Relaxed structures: YAg2Zn2

Biaxial strain was applied to YAg2Zn2 in the (110) plane. Positive strain is tensile. Indices refer to the conventional cell of the ordered crystal (I4/mmm). The atoms and the rest of the lattice relaxed, so that the only stress is the imposed one.

YAg2Zn2 (I4/mmm), relaxed in r2SCAN (our DFT code):
{"group": "I4/mmm", "cell": {"a": 4.1, "c": 11.415}, "sites": [["Ag", "4d", 0, 0.5, 0.25], ["Y", "2a", 0, 0, 0], ["Zn", "4e", 0, 0, 0.3939]]}

YAg2Zn2 (I4/mmm), relaxed in HSEsol (our DFT code):
{"group": "I4/mmm", "cell": {"a": 4.083, "c": 11.375}, "sites": [["Ag", "4d", 0, 0.5, 0.25], ["Y", "2a", 0, 0, 0], ["Zn", "4e", 0, 0, 0.3934]]}

YAg2Zn2 (I4/mmm), relaxed in WC (SIESTA):
{"group": "I4/mmm", "cell": {"a": 4.055, "c": 11.382}, "sites": [["Ag", "4d", 0, 0.5, 0.25], ["Y", "2a", 0, 0, 0], ["Zn", "4e", 0, 0, 0.395]]}

YAg2Zn2 (I4/mmm), -2.4% biaxial strain in the (110) plane, relaxed in r2SCAN (our DFT code):
{"group": "Fmmm", "cell": {"a": 5.659, "b": 5.927, "c": 11.141}, "sites": [["Ag", "8f", 0.25, 0.25, 0.25], ["Y", "4a", 0, 0, 0], ["Zn", "8i", 0, 0, 0.3932]]}

YAg2Zn2 (I4/mmm), -2.4% biaxial strain in the (110) plane, relaxed in PBEsol (our DFT code):
{"group": "Fmmm", "cell": {"a": 5.595, "b": 5.865, "c": 11.072}, "sites": [["Ag", "8f", 0.25, 0.25, 0.25], ["Y", "4a", 0, 0, 0], ["Zn", "8i", 0, 0, 0.3934]]}

YAg2Zn2 (I4/mmm), -2.4% biaxial strain in the (110) plane, relaxed in HSEsol (our DFT code):
{"group": "Fmmm", "cell": {"a": 5.636, "b": 5.893, "c": 11.103}, "sites": [["Ag", "8f", 0.25, 0.25, 0.25], ["Y", "4a", 0, 0, 0], ["Zn", "8i", 0, 0, 0.3929]]}

YAg2Zn2 (I4/mmm), -2.4% biaxial strain in the (110) plane, relaxed in HSE06 (our DFT code):
{"group": "Fmmm", "cell": {"a": 5.709, "b": 5.964, "c": 11.268}, "sites": [["Ag", "8f", 0.25, 0.25, 0.25], ["Y", "4a", 0, 0, 0], ["Zn", "8i", 0, 0, 0.3931]]}

YAg2Zn2 (I4/mmm), -2.4% biaxial strain in the (110) plane, relaxed in WC (SIESTA):
{"group": "Fmmm", "cell": {"a": 5.597, "b": 5.856, "c": 11.108}, "sites": [["Ag", "8f", 0.25, 0.25, 0.25], ["Y", "4a", 0, 0, 0], ["Zn", "8i", 0, 0, 0.3941]]}

YAg2Zn2 (I4/mmm), -1.2% biaxial strain in the (110) plane, relaxed in r2SCAN (our DFT code):
{"group": "Fmmm", "cell": {"a": 5.728, "b": 5.858, "c": 11.278}, "sites": [["Ag", "8f", 0.25, 0.25, 0.25], ["Y", "4a", 0, 0, 0], ["Zn", "8i", 0, 0, 0.3936]]}

YAg2Zn2 (I4/mmm), -1.2% biaxial strain in the (110) plane, relaxed in PBEsol (our DFT code):
{"group": "Fmmm", "cell": {"a": 5.664, "b": 5.794, "c": 11.208}, "sites": [["Ag", "8f", 0.25, 0.25, 0.25], ["Y", "4a", 0, 0, 0], ["Zn", "8i", 0, 0, 0.3939]]}

YAg2Zn2 (I4/mmm), -1.2% biaxial strain in the (110) plane, relaxed in HSEsol (our DFT code):
{"group": "Fmmm", "cell": {"a": 5.705, "b": 5.828, "c": 11.239}, "sites": [["Ag", "8f", 0.25, 0.25, 0.25], ["Y", "4a", 0, 0, 0], ["Zn", "8i", 0, 0, 0.3932]]}

YAg2Zn2 (I4/mmm), -1.2% biaxial strain in the (110) plane, relaxed in HSE06 (our DFT code):
{"group": "Fmmm", "cell": {"a": 5.779, "b": 5.902, "c": 11.406}, "sites": [["Ag", "8f", 0.25, 0.25, 0.25], ["Y", "4a", 0, 0, 0], ["Zn", "8i", 0, 0, 0.3934]]}

YAg2Zn2 (I4/mmm), -1.2% biaxial strain in the (110) plane, relaxed in WC (SIESTA):
{"group": "Fmmm", "cell": {"a": 5.666, "b": 5.787, "c": 11.245}, "sites": [["Ag", "8f", 0.25, 0.25, 0.25], ["Y", "4a", 0, 0, 0], ["Zn", "8i", 0, 0, 0.3945]]}

YAg2Zn2 (I4/mmm), +1.2% biaxial strain in the (110) plane, relaxed in r2SCAN (our DFT code):
{"group": "Fmmm", "cell": {"a": 5.744, "b": 5.867, "c": 11.552}, "sites": [["Ag", "8f", 0.25, 0.25, 0.25], ["Y", "4a", 0, 0, 0], ["Zn", "8i", 0, 0, 0.3941]]}

YAg2Zn2 (I4/mmm), +1.2% biaxial strain in the (110) plane, relaxed in PBEsol (our DFT code):
{"group": "Fmmm", "cell": {"a": 5.679, "b": 5.802, "c": 11.48}, "sites": [["Ag", "8f", 0.25, 0.25, 0.25], ["Y", "4a", 0, 0, 0], ["Zn", "8i", 0, 0, 0.3943]]}

YAg2Zn2 (I4/mmm), +1.2% biaxial strain in the (110) plane, relaxed in HSEsol (our DFT code):
{"group": "Fmmm", "cell": {"a": 5.721, "b": 5.844, "c": 11.512}, "sites": [["Ag", "8f", 0.25, 0.25, 0.25], ["Y", "4a", 0, 0, 0], ["Zn", "8i", 0, 0, 0.3937]]}

YAg2Zn2 (I4/mmm), +1.2% biaxial strain in the (110) plane, relaxed in HSE06 (our DFT code):
{"group": "Fmmm", "cell": {"a": 5.798, "b": 5.92, "c": 11.683}, "sites": [["Ag", "8f", 0.25, 0.25, 0.25], ["Y", "4a", 0, 0, 0], ["Zn", "8i", 0, 0, 0.3939]]}

YAg2Zn2 (I4/mmm), +1.2% biaxial strain in the (110) plane, relaxed in WC (SIESTA):
{"group": "Fmmm", "cell": {"a": 5.688, "b": 5.804, "c": 11.518}, "sites": [["Ag", "8f", 0.25, 0.25, 0.25], ["Y", "4a", 0, 0, 0], ["Zn", "8i", 0, 0, 0.3951]]}

YAg2Zn2 (I4/mmm), +2.4% biaxial strain in the (110) plane, relaxed in r2SCAN (our DFT code):
{"group": "Fmmm", "cell": {"a": 5.697, "b": 5.937, "c": 11.689}, "sites": [["Ag", "8f", 0.25, 0.25, 0.25], ["Y", "4a", 0, 0, 0], ["Zn", "8i", 0, 0, 0.3942]]}

YAg2Zn2 (I4/mmm), +2.4% biaxial strain in the (110) plane, relaxed in PBEsol (our DFT code):
{"group": "Fmmm", "cell": {"a": 5.632, "b": 5.871, "c": 11.616}, "sites": [["Ag", "8f", 0.25, 0.25, 0.25], ["Y", "4a", 0, 0, 0], ["Zn", "8i", 0, 0, 0.3943]]}

YAg2Zn2 (I4/mmm), +2.4% biaxial strain in the (110) plane, relaxed in HSEsol (our DFT code):
{"group": "Fmmm", "cell": {"a": 5.659, "b": 5.913, "c": 11.649}, "sites": [["Ag", "8f", 0.25, 0.25, 0.25], ["Y", "4a", 0, 0, 0], ["Zn", "8i", 0, 0, 0.394]]}

YAg2Zn2 (I4/mmm), +2.4% biaxial strain in the (110) plane, relaxed in HSE06 (our DFT code):
{"group": "Fmmm", "cell": {"a": 5.74, "b": 5.99, "c": 11.822}, "sites": [["Ag", "8f", 0.25, 0.25, 0.25], ["Y", "4a", 0, 0, 0], ["Zn", "8i", 0, 0, 0.3942]]}

YAg2Zn2 (I4/mmm), +2.4% biaxial strain in the (110) plane, relaxed in WC (SIESTA):
{"group": "Fmmm", "cell": {"a": 5.641, "b": 5.872, "c": 11.654}, "sites": [["Ag", "8f", 0.25, 0.25, 0.25], ["Y", "4a", 0, 0, 0], ["Zn", "8i", 0, 0, 0.3951]]}

YAg2Zn2 (I4/mmm), +2.4% biaxial strain in the (110) plane, other dimensions held, relaxed in r2SCAN (our DFT code):
{"group": "Fmmm", "cell": {"a": 5.798, "b": 5.937, "c": 11.689}, "sites": [["Ag", "8f", 0.25, 0.25, 0.25], ["Y", "4a", 0, 0, 0], ["Zn", "8i", 0, 0, 0.3938]]}

YAg2Zn2 (I4/mmm), +2.4% biaxial strain in the (110) plane, other dimensions held, relaxed in PBEsol (our DFT code):
{"group": "Fmmm", "cell": {"a": 5.733, "b": 5.871, "c": 11.616}, "sites": [["Ag", "8f", 0.25, 0.25, 0.25], ["Y", "4a", 0, 0, 0], ["Zn", "8i", 0, 0, 0.3939]]}

YAg2Zn2 (I4/mmm), +2.4% biaxial strain in the (110) plane, other dimensions held, relaxed in HSEsol (our DFT code):
{"group": "Fmmm", "cell": {"a": 5.775, "b": 5.913, "c": 11.649}, "sites": [["Ag", "8f", 0.25, 0.25, 0.25], ["Y", "4a", 0, 0, 0], ["Zn", "8i", 0, 0, 0.3934]]}

YAg2Zn2 (I4/mmm), +2.4% biaxial strain in the (110) plane, other dimensions held, relaxed in HSE06 (our DFT code):
{"group": "Fmmm", "cell": {"a": 5.849, "b": 5.99, "c": 11.822}, "sites": [["Ag", "8f", 0.25, 0.25, 0.25], ["Y", "4a", 0, 0, 0], ["Zn", "8i", 0, 0, 0.3937]]}

YAg2Zn2 (I4/mmm), +2.4% biaxial strain in the (110) plane, other dimensions held, relaxed in WC (SIESTA):
{"group": "Fmmm", "cell": {"a": 5.735, "b": 5.872, "c": 11.654}, "sites": [["Ag", "8f", 0.25, 0.25, 0.25], ["Y", "4a", 0, 0, 0], ["Zn", "8i", 0, 0, 0.3948]]}
